Computed properties of LiSr2NTe (P4/mmm)

LiSr2NTe was built from LiCa2NTe (P4/mmm) by replacing Ca by Sr.

Method
VASP relaxed the cell in r2SCAN, with PBE PAW potentials (Li_sv, N, Sr_sv, Te), a 520 eV cutoff, Gaussian smearing of 0.1 eV. That geometry also served for the hybrid HSE06 (VASP). A copy was also relaxed with PBEsol (Quantum ESPRESSO) and the machine-learned potential PET-OMAD-S.

Computing times, on virtual CPUs of a shared Intel Xeon server
Method | k-points | One run
r2SCAN (VASP) | 8×8×9 | not given
PBEsol (Quantum ESPRESSO) | 8×8×9 | 93 s on 2 CPUs
HSE06 (VASP) | 5×5×5 | not given
PET-OMAD-S | n/a | under 1 s on 1 CPU
One run is the wall time to compute the 5-atom cell from scratch, at fixed geometry with those k-points, plus any analysis of its bands, orbitals and charges, which differs between methods.

Spin-orbit coupling is left out of the properties listed below, though the crystal holds Te.

Structure
The crystal is tetragonal (P4/mmm). Its primitive cell in POSCAR format:
LiSr2NTe
1.0
5.2825 0 0
0 5.2825 0
0 0 4.2792
Li N Sr Te
1 1 2 1
Direct
0 0 0
0 0 0.5
0 0.5 0.5
0.5 0 0.5
0.5 0.5 0

Sr has 2 N at 2.64 and 4 Te at 3.40 Å.

Properties
Property | Method and value
Band gap (eV) | r2SCAN gives 0.40, HSE06 gives 0.97, PBEsol gives 0.00
Formation energy (eV/atom) | r2SCAN gives −1.192, PBEsol gives −1.052, PET-OMAD-S gives −1.057
Volume per atom (Å³) | r2SCAN gives 23.88, PBEsol gives 23.04, PET-OMAD-S gives 22.88
Bulk modulus (GPa) | PBEsol gives 50, PET-OMAD-S gives 49
Harmonic-mean electron mass (m_e) | r2SCAN gives 0.231
Shear modulus (GPa) | PBEsol gives 38, PET-OMAD-S gives 37
Debye temperature from elasticity (K) | PBEsol gives 328, PET-OMAD-S gives 326
Highest TO phonon at Γ (cm⁻¹) | PBEsol gives 358, PET-OMAD-S gives 365

In r2SCAN the gap is nearly direct; the valence edge is mainly N p; the conduction edge is mainly Sr d.

Stability
At 0 K, PBEsol finds no imaginary vibration at the zone centre.